Relaxed structures: InGaAl2N4

One point defect at a time was put into InGaAl2N4: Al-on-Ga antisite; Al-on-In antisite; N interstitial. The perfect cell has 32 atoms. Its lattice was held, and the atoms relaxed.

InGaAl2N4 (Pm), relaxed in PBE (VASP):
{"group": "Pm", "cell": {"a": 5.641, "b": 3.245, "c": 5.659, "beta": 109.47}, "sites": [["Al", "1a", 0.0023, 0, 0.0012], ["Al", "1b", 0.4985, 0.5, 0.001], ["Ga", "1a", 0.4985, 0, 0.4982], ["In", "1b", 0.9999, 0.5, 0.5026], ["N", "1a", 0.137, 0, 0.3507], ["N", "1a", 0.6282, 0, 0.8837], ["N", "1b", 0.1345, 0.5, 0.9036], ["N", "1b", 0.6011, 0.5, 0.359]]}

A neutral Al-on-Ga antisite in InGaAl2N4 (Pm), 32-atom cell, relaxed in PBE (VASP):
32
Lattice="3.7758 0 5.3209 -1.8834 6.4902 5.3177 -1.8834 -6.4902 5.3177" pbc="T T T"
N 0.015 0 1.995
Al -0.938 -1.619 2.666
Al 1.897 0 2.672
Al -0.938 1.619 2.666
N 2.055 0 4.54
N -1.089 -4.864 4.605
N -1.081 -1.62 4.602
N -1.081 1.62 4.602
N -1.089 4.864 4.605
In 0.941 -1.616 5.309
In 0.941 1.616 5.309
N -1.93 -3.238 7.296
N -1.928 0 7.295
N -1.93 3.238 7.296
N 1.002 -1.623 7.434
N 1.002 1.623 7.434
N 0.962 -4.914 7.461
N 0.962 4.914 7.461
Ga 0.013 -3.249 7.985
Ga 0.012 0 7.984
Ga 0.013 3.249 7.985
N 0.164 -3.235 9.912
N 0.164 0 9.907
N 0.164 3.235 9.912
Al 1.89 -3.239 10.627
In -0.959 -1.618 10.649
Al 1.89 0 10.625
In -0.959 1.618 10.649
Al 1.89 3.239 10.627
Al 0.927 -1.617 13.307
Al 0.927 1.617 13.307
Al 0.003 0 15.942

A neutral Al-on-In antisite in InGaAl2N4 (Pm), 32-atom cell, relaxed in PBE (VASP):
32
Lattice="3.7758 0 5.3209 -1.8834 6.4902 5.3177 -1.8834 -6.4902 5.3177" pbc="T T T"
N -0.034 0.007 1.972
N -1.1 -1.589 4.609
N 2.091 0.014 4.56
N -1.094 1.623 4.605
N -1.1 4.834 4.609
Al -1.836 -3.257 5.301
In 0.941 -1.616 5.313
In 0.934 1.623 5.315
N -1.917 -3.252 7.29
N -1.94 -0.007 7.306
N -1.94 3.252 7.306
N 0.986 1.623 7.445
N 0.981 -1.585 7.453
N 0.981 4.83 7.453
Ga 0.037 -3.26 7.938
Al 2.82 -1.604 7.992
Ga -0.018 0.025 8.031
Al -2.825 1.623 7.978
Al 2.826 1.623 7.986
Ga -0.018 3.22 8.031
N 0.208 -3.259 9.877
N 0.046 0.144 9.995
N -2.774 1.623 9.969
N 0.046 3.101 9.995
In -0.942 -1.63 10.631
Al -3.719 0.012 10.619
Al 1.838 0.024 10.638
Al -0.934 1.623 10.634
Al 1.838 3.221 10.638
N -0.869 1.623 12.564
Al 0.937 -1.642 13.309
Ga -1.847 0.015 13.255

A neutral N interstitial in InGaAl2N4 (Pm), 32-atom cell, spin-polarized, relaxed in PBE (VASP):
33
Lattice="3.7758 0 5.3209 -1.8834 6.4902 5.3177 -1.8834 -6.4902 5.3177" pbc="T T T"
Al -0.016 0.062 0.076
N -0.062 0.105 2.054
Al -0.873 -1.562 2.683
Ga 1.848 0.082 2.744
N -1.029 -1.578 4.581
N 2.044 0.061 4.663
N -1.134 1.585 4.765
N -1.134 4.906 4.765
Al -1.765 -3.245 5.164
In 0.957 -1.593 5.364
Al -1.899 -0.062 5.394
In 0.921 1.661 5.413
Al -1.905 3.245 5.398
N -1.243 -3.245 6.972
N -1.946 -0.105 7.371
N -1.931 3.245 7.362
N 1.108 -1.563 7.472
N 0.849 1.571 7.536
N 0.849 4.919 7.536
N -2.489 -3.245 7.567
Al -2.756 1.562 8.001
Ga 0.333 -3.245 8.054
Ga -0.035 -0.082 8.062
Ga -0.037 3.245 8.063
Al 2.628 1.546 8.172
N -2.913 1.578 9.898
N 0.216 -3.245 9.959
N 0.161 -0.061 9.98
N 0.159 3.245 9.98
In -0.963 -1.661 10.73
In -0.926 1.593 10.682
N -0.775 1.563 12.79
Al 0.744 -1.546 13.49
